Crystal record: Mo2Co3Si (P63/mmc)

The starting structure is Materials Project mp-1226069.

Method
VASP relaxed the atoms and the lattice in PBE, with PBE PAW potentials (Si, Co, Mo_pv), a 520 eV cutoff, Gaussian smearing of 0.1 eV and 7×7×4 k-points along the computed cell's own vectors. The spins are collinear and spin–orbit coupling is left out, so no moment has an orbital part. An atom's moment is the part within a sphere round it, so the atoms' moments needn't add up to the cell's.

Computing times, on virtual CPUs of a shared Intel Xeon server
Method | k-points | Work | Runs | Total CPU time
PBE (VASP) | 7×7×4 | 1 cell of 12 atoms, relaxed | 5 | 2 h
A total includes any relaxation, mostly from another method's geometry, and further runs for band edges, spin states, other properties or references, whose cells and meshes can differ.

The PBE formation energy is against the pure elements, each relaxed by the same method, and has no fitted corrections. In a test on known compounds, such values lay typically 0.05 eV per atom from measured enthalpies, and over 0.18 in one case of ten. It doesn't show whether the crystal is stable against other compounds.

Structure
The crystal is hexagonal (P63/mmc). Its 12-atom cell in POSCAR format:
Mo2Co3Si
1.0
4.7605 0 0
-2.3803 4.1228 0
0 0 7.3842
Si Co Mo
2 6 4
Direct
0 0 0
0 0 0.5
0.1714 0.3428 0.75
0.6572 0.8286 0.75
0.1714 0.8286 0.75
0.8286 0.6572 0.25
0.3428 0.1714 0.25
0.8286 0.1714 0.25
0.6667 0.3333 0.9326
0.3333 0.6667 0.0674
0.3333 0.6667 0.4326
0.6667 0.3333 0.5674

Spin moments in μB, in the same order of atoms:
PBE: 0.00 0.00 0.00 0.00 0.00 0.00 0.00 0.00 0.00 0.00 0.00 0.00

Results
Net spin moment of the 12-atom cell: PBE gives 0.01 μB
Formation energy: PBE gives −0.304 eV/atom
Volume: PBE gives 12.08 Å³ per atom

In PBE the state given has no atom with a moment of 0.1 μB or more, and no gap or one of under 0.1 eV. Its spins started with sizes of 2.5 μB on Co. The crystal was first relaxed from a start with parallel spins, and two other patterns of signs were then tried at that geometry. Both ended with much the same moments as the first. An order that wasn't tried may lie lower. The relaxation kept the symmetry of the atoms and their starting spins. Any distortions of under 0.02 Å were then averaged out.